Computed properties of AlIn2Ga3PAs5 (R3)

AlIn2Ga3PAs5 was derived from In3Ga3PAs5 (R3; itself made from InAs by substitution) by replacing 33.3% of the In by Al in an ordered pattern.

Method
HSE06: hybrid DFT (VASP), gave the structure
r2SCAN: meta-GGA DFT (VASP), relaxed for itself
PET-OMat-S: machine-learned potential, relaxed for itself

Computing times, on virtual CPUs of a shared Intel Xeon server
Method | k-points | One run
HSE06 (VASP) | 2×2×2 | not given
r2SCAN (VASP) | 5×5×5 | not given
rSCAN (GPAW) | 5×5×5 | 4.5 min on 8 CPUs
r2SCANh (VASP) | 3×3×3 | not given
PET-OMat-S | n/a | under 1 s on 1 CPU
One run is the wall time to compute the 12-atom cell from scratch, at fixed geometry with those k-points, plus any analysis of its bands, orbitals and charges, which differs between methods. Semilocal runs correct the energies, forces and stresses of HSE06 (VASP) for a coarse k-mesh, and a single run's time leaves them out.

The formation energy's elemental references include orthorhombic P. Optical values are for the mean permittivity over polarisations, from direct transitions, broadened by 0.1 eV or more, and lack excitons, local fields and phonons. They have a k-mesh of their own (8×8×8), which can leave them a few per cent off. For HSE06 they come from its own bands, often on a coarser mesh. The onset of absorption is not the band gap. In tests on known crystals, it was typically 23% too low in PBEsol and 8% too low in r2SCAN, but 9% too high with the hybrid HSE06. The HSE06 k-mesh is coarse, which can put its gap about 0.1 eV off.

Properties
Property | HSE06 | r2SCAN | PET-OMat-S
Band gap (eV) | 0.97 | 0.56 | n/a
Formation energy (eV/atom) | −0.431 | −0.432 | −0.304
Volume per atom (Å³) | 24.15 | 24.13 | 25.09
Onset of strong absorption (10 per μm), in eV | 2.65 | 2.21 | n/a

In HSE06 the gap is direct; the valence edge is mainly As p; the conduction edge is mainly Ga s and As s. All-electron LDA in the program FLEUR disagrees on the band gap, giving 0.00 eV. Local-orbital LDA in the program SIESTA disagrees on the band gap, giving 0.06 eV. rMGGAC in the program VASP has no result, as it failed a test of convergence. The tight-binding model GFN1-xTB has no result, as it failed a test of convergence.

Stability
At 0 K, PET-OMat-S finds no imaginary vibration at the zone centre.

Structure
data_AlIn2Ga3PAs5
_symmetry_space_group_name_H-M 'R3'
_symmetry_Int_Tables_number 146
_cell_length_a 7.057
_cell_length_b 7.057
_cell_length_c 20.158
_cell_angle_alpha 90
_cell_angle_beta 90
_cell_angle_gamma 120
loop_
_atom_site_label
_atom_site_fract_x
_atom_site_fract_y
_atom_site_fract_z
P1 0 0 0.0425
Ga1 0.0064 0.3269 0.0005
As1 0.3184 0.0061 0.2117
As2 0 0 0.6997
As3 0 0 0.3737
Al1 0 0 0.1637
In1 0 0 0.8292
In2 0 0 0.5036